Computed properties of Cd5S3SeTe (R3m)

The starting structure is that of CdS (F-43m), with 1/5 of the S replaced by Te and 1/5 of the S replaced by Se in one ordered arrangement.

We optimised the atoms and lattice with plane-wave PBEsol, keeping the symmetry. We then ran r2SCAN on the result. For comparison we relaxed it with the machine-learned potential PET-OMat-S.

Computing times, on virtual CPUs of a shared Intel Xeon (Granite Rapids) server
Method | k-points | One run
PBEsol | 7×7×7 | 1.8 min on 4 CPUs
r2SCAN | 7×7×7 | 3.6 min on 1 CPU
PET-OMat-S | n/a | under 1 s on 1 CPU
One run is the wall time to compute the 10-atom cell from scratch, at fixed geometry with those k-points, plus any analysis of its bands, orbitals and charges, which differs between methods.

Spin-orbit coupling is left out of the properties listed below, though the crystal holds Te. The formation energy's elemental references include the S8 molecule.

The crystal is trigonal (R3m). Its primitive cell in POSCAR format:
Cd5S3SeTe
1.0
-4.2415 0 0
2.1208 -3.6733 0
2.1208 1.2244 17.394
S Se Cd Te
3 1 5 1
Direct
0.8899 0.9449 0.8348
0.0976 0.5488 0.6464
0.3052 0.1526 0.4578
0.5088 0.7544 0.2633
0.9858 0.9929 0.9787
0.1945 0.5972 0.7917
0.4022 0.2011 0.6033
0.61 0.805 0.415
0.8066 0.4033 0.2099
0.6995 0.3497 0.0492

At 0 K, PET-OMat-S finds no imaginary vibration in a supercell of 40 atoms.

Band gap (eV): PBEsol gives 0.00, r2SCAN gives 0.28
Formation energy (eV/atom): PBEsol gives −0.548, PET-OMat-S gives −0.577
Volume per atom (Å³): PBEsol gives 27.10, PET-OMat-S gives 28.76
Bulk modulus (GPa): PET-OMat-S gives 46

It has no band gap in PBEsol.